Relaxed structures: Ti13Ni2

Films of Ti13Ni2 were cut with (010) or (110) faces. Each has the bulk's composition, and bare surfaces. The in-plane lattice was held at the bulk's, and all atoms relaxed.

Ti13Ni2 (P-1), relaxed in PBEsol:
{"group": "P-1", "cell": {"a": 5.3, "b": 6.982, "c": 7.044, "alpha": 66.12, "beta": 80.58, "gamma": 83.69}, "sites": [["Ni", "2i", 0.0595, 0.7837, 0.3815], ["Ti", "1a", 0, 0, 0], ["Ti", "2i", 0.1159, 0.4761, 0.7219], ["Ti", "2i", 0.195, 0.2387, 0.1528], ["Ti", "2i", 0.2559, 0.942, 0.5894], ["Ti", "2i", 0.3019, 0.6575, 0.9771], ["Ti", "2i", 0.3973, 0.3962, 0.3916], ["Ti", "2i", 0.4969, 0.1391, 0.7927]]}

The (010) surface of Ti13Ni2 (P-1), 12.8 Å film, relaxed in r2SCAN:
30
Lattice="5.3665 -0.0055 0 -1.1742 7.0135 0 0 0 25.4493" pbc="T T F"
Ti 0.062 3.246 6.736
Ti 1.428 5.911 7.101
Ti 3.04 1.706 7.506
Ti 0.331 0.703 7.812
Ni 4.218 4.896 8.002
Ti 1.932 3.934 8.627
Ti 2.611 6.817 9.346
Ti 4.628 2.773 9.432
Ti 0.1 5.818 9.819
Ti 2.106 1.722 10.361
Ni -0.023 0.745 10.937
Ti 3.232 4.477 11.079
Ti 0.554 3.873 11.697
Ti 1.608 6.583 12.075
Ti 3.98 2.073 12.525
Ti -0.951 6.212 12.925
Ti 1.421 1.702 13.374
Ti 2.475 4.412 13.753
Ti -0.203 3.807 14.37
Ni 4.226 0.526 14.513
Ti 0.923 6.563 15.088
Ti 2.929 2.466 15.63
Ti 3.768 5.506 16.017
Ti 0.418 1.468 16.104
Ti 1.097 4.351 16.823
Ni 4.178 3.383 17.448
Ti 3.872 0.569 17.637
Ti -0.011 6.579 17.943
Ti 1.601 2.374 18.349
Ti 2.967 5.038 18.713

The (010) surface of Ti13Ni2 (P-1), 12.8 Å film, relaxed in PBEsol:
30
Lattice="5.3001 0 0 -1.1526 6.9499 0 0 0 25.4493" pbc="T T F"
Ti 0.068 3.222 6.774
Ti 1.37 5.791 7.168
Ti 3.032 1.679 7.519
Ti 0.403 0.784 7.916
Ni 4.164 4.876 8.056
Ti 1.857 3.827 8.663
Ti 2.606 6.736 9.334
Ti 4.553 2.778 9.444
Ti 0.116 5.766 9.876
Ti 2.103 1.703 10.366
Ni -0.039 0.756 10.955
Ti 3.177 4.455 11.087
Ti 0.555 3.82 11.699
Ti 1.646 6.545 12.087
Ti 3.889 2.098 12.562
Ti -0.889 6.116 12.887
Ti 1.354 1.669 13.362
Ti 2.445 4.394 13.75
Ti -0.177 3.759 14.362
Ni 4.192 0.508 14.494
Ti 0.897 6.511 15.083
Ti 2.884 2.448 15.573
Ti 3.747 5.436 16.005
Ti 0.393 1.478 16.115
Ti 1.143 4.387 16.786
Ni 4.136 3.338 17.393
Ti 3.75 0.48 17.534
Ti -0.033 6.535 17.93
Ti 1.63 2.423 18.281
Ti 2.932 4.992 18.675

The (110) surface of Ti13Ni2 (P-1), 8.3 Å film, relaxed in r2SCAN:
30
Lattice="7.1111 0.0004 0 -1.9774 8.1621 0 0 0 20.7298" pbc="T T F"
Ti -1.024 4.476 6.592
Ti 0.321 2.178 6.706
Ti -1.608 7.261 7.091
Ti 2.642 0.689 7.489
Ti 1.399 5.94 7.508
Ni 2.129 3.427 7.789
Ti 5.054 2.387 8.048
Ti 4.184 5.049 8.234
Ti 3.204 7.757 8.497
Ni -0.549 6.161 8.906
Ti 0.46 1.006 9.094
Ti 0.046 3.782 9.055
Ti 2.78 2.51 9.847
Ti 2.356 5.378 10.063
Ti 0.85 7.85 10.066
Ti 5.285 1.239 10.666
Ti 4.814 6.929 10.664
Ti 4.861 4.107 10.883
Ti 0.07 5.61 11.636
Ti 0.485 2.834 11.675
Ni 1.079 0.455 11.824
Ti 2.459 7.022 12.233
Ti 3.457 1.568 12.495
Ti 2.587 4.23 12.682
Ni 5.512 3.19 12.941
Ti 6.242 0.677 13.222
Ti 4.999 5.928 13.241
Ti 0.161 7.518 13.639
Ti 0.209 4.438 14.024
Ti 1.554 2.14 14.138

The (110) surface of Ti13Ni2 (P-1), 8.3 Å film, relaxed in PBEsol:
30
Lattice="7.0448 0 0 -1.9595 8.0541 0 0 0 20.7298" pbc="T T F"
Ti -0.99 4.426 6.651
Ti 0.325 2.093 6.759
Ti -1.546 7.157 7.113
Ti 2.625 0.609 7.518
Ti 1.389 5.83 7.522
Ni 2.138 3.34 7.812
Ti 4.972 2.408 8.08
Ti 4.172 5.049 8.264
Ti 3.156 7.742 8.419
Ni -0.498 6.08 8.963
Ti 0.47 0.96 9.122
Ti 0.067 3.704 9.071
Ti 2.75 2.446 9.9
Ti 2.335 5.255 10.075
Ti 0.925 7.727 10.105
Ti 4.686 6.857 10.625
Ti 5.234 1.274 10.655
Ti 4.819 4.083 10.83
Ti 0.055 5.569 11.608
Ti 0.458 2.825 11.659
Ni 1.023 0.449 11.767
Ti 2.454 6.841 12.31
Ti 3.398 1.48 12.466
Ti 2.597 4.121 12.65
Ni 5.431 3.189 12.918
Ti 6.181 0.699 13.208
Ti 4.945 5.92 13.211
Ti 0.112 7.426 13.617
Ti 0.199 4.436 13.971
Ti 1.515 2.103 14.079
